Orthorhombic Ta3NbW2Co2 from first principles

This crystal was derived from Ta3NbW2Ru2 (Pmm2; itself made from TaRu by substitution) by replacing Ru by Co.

How was it computed?
r2SCAN: meta-GGA DFT (our DFT code), gave the structure
HSE06: hybrid DFT (our DFT code), relaxed for itself
PBEsol: plane-wave DFT (our DFT code), relaxed for itself
MACE-MPA-0: machine-learned potential, relaxed for itself

Computing times, on virtual CPUs of a shared AMD EPYC server
Method | k-points | One run
r2SCAN (our DFT code) | 11×6×6 | 1.9 min on 1 CPU
r2SCAN (VASP) | 11×6×6 | not given
PBEsol (our DFT code) | 11×6×6 | 74 s on 1 CPU
MS-B86bl (VASP) | 11×6×6 | not given
r2SCAN+rVV10 (our DFT code) | 11×6×6 | 72 s on 1 CPU
HSE12s (our DFT code) | 9×5×5 | 2.4 min on 4 CPUs
HSE06 (our DFT code) | 9×5×5 | 1.9 min on 4 CPUs
MACE-MPA-0 | n/a | under 1 s on 1 CPU
PBEsol+DMFT (w2dynamics) | 12×6×6 | not given
One run is the wall time to compute the 8-atom cell from scratch, at fixed geometry with those k-points, plus any analysis of its bands, orbitals and charges, which differs between methods. DMFT's k-points and times are for primitive cells, which can have fewer atoms, and one run covers its bands and all the iterations of its loop.

The properties listed below are for a state with no moment on Co. HSE06 tends to make a metal's bands too wide and its moments too large, so a GGA is often nearer to measurement. The density of states is a broadened average over interpolated bands, and can be 20% or more from the value at the Fermi level itself. A review of the runs doubts the formation energy, density of states and volume per atom from r2SCAN (our DFT code), MS-B86bl (VASP), r2SCAN+rVV10 (our DFT code), HSE12s (our DFT code) and HSE06 (our DFT code), as a missing or small moment may come from starting with too little spin, or none.

What does the calculation predict?
Property | Method and value
Formation energy (eV/atom) | r2SCAN gives −0.011, HSE06 gives 0.097, PBEsol gives −0.076, MACE-MPA-0 gives −0.092
Volume per atom (Å³) | r2SCAN gives 15.52, HSE06 gives 15.48, PBEsol gives 15.26, MACE-MPA-0 gives 15.70
Bulk modulus (GPa) | MACE-MPA-0 gives 227
Density of states at E_F (states/eV per atom) | r2SCAN gives 0.85, HSE06 gives 0.53, PBEsol gives 0.92

It has no band gap in r2SCAN, and the states at the Fermi level are mainly Co d and Ta d. It has none in HSE12s or HSE06 either. Dynamical mean-field theory (PBEsol+DMFT in w2dynamics; U = 7.3 eV and J = 0.88 eV on Co d; U = 3 eV and J = 0.48 eV on Nb d) describes the paramagnet at 600 K. Such results depend on U and J. The paramagnet is a Fermi liquid. It has a mass enhancement of 1.4 and no large unscreened d moment.

What is known of its stability?
At 0 K, MACE-MPA-0 finds no imaginary vibration in a supercell of 16 atoms.

Where are the atoms?
The crystal is orthorhombic (Pmm2). Its primitive cell in extended XYZ format, in Å:
8
Lattice="3.1674 0 0 0 6.3886 0 0 0 6.134" pbc="T T T"
Nb 1.584 0 4.653
Co 0 4.681 0.008
Co 0 1.707 0.008
Ta 1.584 0 1.457
Ta 1.584 3.194 1.5
Ta 1.584 3.194 4.643
W 0 4.798 3.067
W 0 1.59 3.067